Relaxed structures: Ti2MnIr2CoAl2

One point defect at a time was put into Ti2MnIr2CoAl2: Ti vacancy; Co-on-Mn antisite. The perfect cell has 32 atoms. Its lattice was held, and the atoms relaxed.

A neutral Ti vacancy in Ti2MnIr2CoAl2 (P-4m2), 32-atom cell, spin-polarized, relaxed in r2SCAN (doubtful):
{"group": "Imm2", "cell": {"a": 8.483, "b": 8.483, "c": 11.953}, "sites": [["Al", "2a", 0, 0, 0.1403], ["Al", "2a", 0, 0, 0.6382], ["Al", "2b", 0, 0.5, 0.1252], ["Al", "2b", 0, 0.5, 0.6322], ["Al", "8e", 0.2446, 0.2467, 0.3708], ["Co", "4c", 0.2467, 0, 0.7552], ["Co", "4c", 0.2493, 0.5, 0.7525], ["Ir", "4c", 0.2461, 0, 0.5033], ["Ir", "4c", 0.2472, 0.5, 0.5028], ["Ir", "4d", 0, 0.2515, 0.2534], ["Ir", "4d", 0, 0.255, 0.7494], ["Mn", "4d", 0, 0.1721, 0.9618], ["Mn", "4d", 0, 0.2477, 0.5036], ["Ti", "2a", 0, 0, 0.3773], ["Ti", "2b", 0, 0.5, 0.3755], ["Ti", "2b", 0, 0.5, 0.8822], ["Ti", "8e", 0.245, 0.2521, 0.126]]}

A neutral Ti vacancy in Ti2MnIr2CoAl2 (P-4m2), 32-atom cell, spin-polarized, relaxed in PBEsol:
{"group": "Imm2", "cell": {"a": 8.386, "b": 8.386, "c": 11.91}, "sites": [["Al", "2a", 0, 0, 0.1237], ["Al", "2a", 0, 0, 0.625], ["Al", "2b", 0, 0.5, 0.1209], ["Al", "2b", 0, 0.5, 0.6227], ["Al", "8e", 0.2459, 0.247, 0.8765], ["Co", "4d", 0, 0.25, 0.9998], ["Co", "4d", 0, 0.2515, 0.4983], ["Ir", "4c", 0.2498, 0.5, 0.5016], ["Ir", "4c", 0.2499, 0.5, 0.9972], ["Ir", "4d", 0, 0.2484, 0.2505], ["Ir", "4d", 0, 0.2516, 0.7486], ["Mn", "4c", 0.2367, 0.5, 0.7571], ["Mn", "4c", 0.2468, 0.5, 0.2502], ["Ti", "2a", 0, 0, 0.3749], ["Ti", "2a", 0, 0, 0.8718], ["Ti", "2b", 0, 0.5, 0.3719], ["Ti", "8e", 0.2497, 0.2548, 0.1261]]}

A neutral Co-on-Mn antisite in Ti2MnIr2CoAl2 (P-4m2), 32-atom cell, spin-polarized, relaxed in r2SCAN (doubtful):
{"group": "I-4m2", "cell": {"a": 8.483, "c": 11.953}, "sites": [["Al", "8i", 0, 0.247, 0.1243], ["Al", "8i", 0, 0.2556, 0.6282], ["Co", "2a", 0, 0, 0], ["Co", "8h", 0.25, 0.25, 0.75], ["Ir", "2c", 0, 0.5, 0.25], ["Ir", "2d", 0, 0.5, 0.75], ["Ir", "4e", 0, 0, 0.2528], ["Ir", "8g", 0.2477, 0.2477, 0.5], ["Mn", "2b", 0, 0, 0.5], ["Mn", "4f", 0, 0.5, 0.0006], ["Ti", "8i", 0, 0.2506, 0.8767], ["Ti", "8i", 0, 0.2581, 0.3735]]}

A neutral Co-on-Mn antisite in Ti2MnIr2CoAl2 (P-4m2), 32-atom cell, spin-polarized, relaxed in PBEsol:
{"group": "I-4m2", "cell": {"a": 8.386, "c": 11.91}, "sites": [["Al", "8i", 0, 0.2494, 0.3749], ["Al", "8i", 0, 0.2507, 0.8743], ["Co", "2a", 0, 0, 0], ["Co", "8h", 0.2494, 0.2506, 0.25], ["Ir", "2c", 0, 0.5, 0.25], ["Ir", "2d", 0, 0.5, 0.75], ["Ir", "4e", 0, 0, 0.2488], ["Ir", "8g", 0.2491, 0.2491, 0], ["Mn", "2b", 0, 0, 0.5], ["Mn", "4f", 0, 0.5, 0.0007], ["Ti", "8i", 0, 0.2506, 0.6228], ["Ti", "8i", 0, 0.2532, 0.1235]]}
